Trigonal BeZn3S2Se2 from first principles

The starting structure is that of BeZn3S4 (R3m), with 1/2 of the S replaced by Se in one ordered arrangement.

Method
Structure relaxed by HSE06 in our DFT code. Relaxed separately: r2SCAN (our DFT code) and the machine-learned potential SevenNet-0.

Computing times, on virtual CPUs of a shared AMD EPYC server
Method | k-points | One run
HSE06 (our DFT code) | 7×7×7 | 2.4 min on 6 CPUs
r2SCAN (our DFT code) | 7×7×7 | 1.8 min on 1 CPU
r2SCAN+D3(BJ)-ATM (our DFT code) | 7×7×7 | 32 s on 1 CPU
HSE03 (our DFT code) | 4×4×4 | 48 s on 2 CPUs
SevenNet-0 | n/a | under 1 s on 1 CPU
One run is the wall time to compute the 8-atom cell from scratch, at fixed geometry with those k-points, plus any analysis of its bands, orbitals and charges, which differs between methods.

The formation energy's elemental references include the S8 molecule.

Structure
The crystal is trigonal (R3m). Its primitive cell in extended XYZ format, in Å:
8
Lattice="1.9184 3.3228 0 -1.9184 3.3228 0 0 -2.2152 12.5572" pbc="T T T"
Be 0 4.43 2.991
S 0 4.43 10.335
S 0 4.43 0.907
Zn 0 0 0.12
Zn 0 0 9.545
Zn 0 2.215 6.137
Se 0 0 7.091
Se 0 2.215 3.684

Be has 1 S at 2.08 and 3 Se at 2.32 Å.

Properties
Property | Method and value
Band gap (eV) | HSE06 gives 2.87, r2SCAN gives 2.38
Formation energy (eV/atom) | HSE06 gives −0.925, r2SCAN gives −0.934, SevenNet-0 gives −0.779
Volume per atom (Å³) | HSE06 gives 20.01, r2SCAN gives 19.75, SevenNet-0 gives 20.40
Bulk modulus (GPa) | SevenNet-0 gives 68
Harmonic-mean electron mass (m_e) | r2SCAN gives 0.194
Harmonic-mean hole mass (m_e) | r2SCAN gives 0.41

In HSE06 the gap is direct. SG4 typically makes a semiconductor's gap 1.2 eV too narrow. SG4 in the program VASP disagrees on the band gap, giving 1.66 eV.

Stability
At 0 K, PBEsol in our DFT code finds no imaginary vibration at the zone centre.